Crystal record: AuCuIn2Te4 (I-42m)

This crystal was built from AgCuIn2Te4 (I-42m) by replacing Ag by Au.

r2SCAN: meta-GGA DFT (our DFT code), gave the structure
HSE06: hybrid DFT (VASP), relaxed for itself
PBEsol: plane-wave DFT (our DFT code), relaxed for itself
PET-OMat-S: machine-learned potential, relaxed for itself

Computing times, on virtual CPUs of a shared AMD EPYC server
Method | k-points | One run
r2SCAN (our DFT code) | 6×6×6 | 89 s on 1 CPU
r2SCAN (VASP) | 6×6×6 | not given
PBEsol (our DFT code) | 6×6×6 | 56 s on 1 CPU
r2SCAN+D3(BJ)-ATM (our DFT code) | 6×6×6 | 52 s on 1 CPU
TM (VASP) | 6×6×6 | not given
B3LYP (our DFT code) | 3×3×3 | 61 s on 2 CPUs
HSE06 (VASP) | 3×3×3 | not given
PET-OMat-S | n/a | under 1 s on 1 CPU
One run is the wall time to compute the 8-atom cell from scratch, at fixed geometry with those k-points, plus any analysis of its bands, orbitals and charges, which differs between methods. Semilocal runs correct the energies, forces and stresses of B3LYP (our DFT code) and HSE06 (VASP) for a coarse k-mesh, and a single run's time leaves them out.

Spin-orbit coupling is left out of the properties listed below, though the crystal holds Te. The HSE06 k-mesh is coarse, which can put its gap about 0.1 eV off.

Property | r2SCAN | HSE06 | PBEsol | PET-OMat-S
Band gap (eV) | 0.00 | 0.44 | 0.00 | n/a
Formation energy (eV/atom) | −0.329 | −0.381 | −0.193 | −0.265
Volume per atom (Å³) | 31.77 | 31.74 | 31.04 | 32.76
Bulk modulus (GPa) | n/a | n/a | 51 | 42
Harmonic-mean electron mass (m_e) | n/a | 0.044 | n/a | n/a
Harmonic-mean hole mass (m_e) | n/a | 0.11 | n/a | n/a
Shear modulus (GPa) | n/a | n/a | 18 | 16

It has no band gap in r2SCAN.

At 0 K, r2SCAN finds no imaginary vibration at the zone centre, though local-orbital rev-vdW-DF2 in the program CP2K finds it unstable, with imaginary vibration at the zone centre (down to 40i cm⁻¹).

data_AuCuIn2Te4
_symmetry_space_group_name_H-M 'I-42m'
_symmetry_Int_Tables_number 121
_cell_length_a 6.346
_cell_length_b 6.346
_cell_length_c 12.624
_cell_angle_alpha 90
_cell_angle_beta 90
_cell_angle_gamma 90
loop_
_atom_site_label
_atom_site_fract_x
_atom_site_fract_y
_atom_site_fract_z
Cu1 0 0 0.5
Au1 0 0 0
In1 0 0.5 0.25
Te1 0.2612 0.2612 0.1132

In has 4 Te at 2.83 Å; Cu has 4 Te at 2.58 Å.